Relaxed structures: Hf2SSe3

The S and Se atoms of Hf2SSe3 were arranged in different patterns on the sites that they share. All patterns used one cell of 12 atoms with 8 of these sites, and the atoms and the lattice relaxed.

Hf2SSe3 (P-3m1), P-3m1 order with 25% unlike pairs, relaxed in PBE+D3(BJ) (GPAW):
{"group": "P-3m1", "cell": {"a": 3.688, "c": 23.959}, "sites": [["Hf", "2c", 0, 0, 0.127], ["Hf", "2c", 0, 0, 0.3717], ["S", "2d", "1/3", "2/3", 0.6865], ["Se", "2d", "1/3", "2/3", 0.1937], ["Se", "2d", "1/3", "2/3", 0.4394], ["Se", "2d", "1/3", "2/3", 0.9398]]}

Hf2SSe3 (P-3m1), P-3m1 order with 12% unlike pairs, relaxed in PBE+D3(BJ) (GPAW):
{"group": "P-3m1", "cell": {"a": 3.688, "c": 23.948}, "sites": [["Hf", "2c", 0, 0, 0.127], ["Hf", "2c", 0, 0, 0.3824], ["S", "2d", "1/3", "2/3", 0.4405], ["Se", "2d", "1/3", "2/3", 0.1938], ["Se", "2d", "1/3", "2/3", 0.6854], ["Se", "2d", "1/3", "2/3", 0.9398]]}
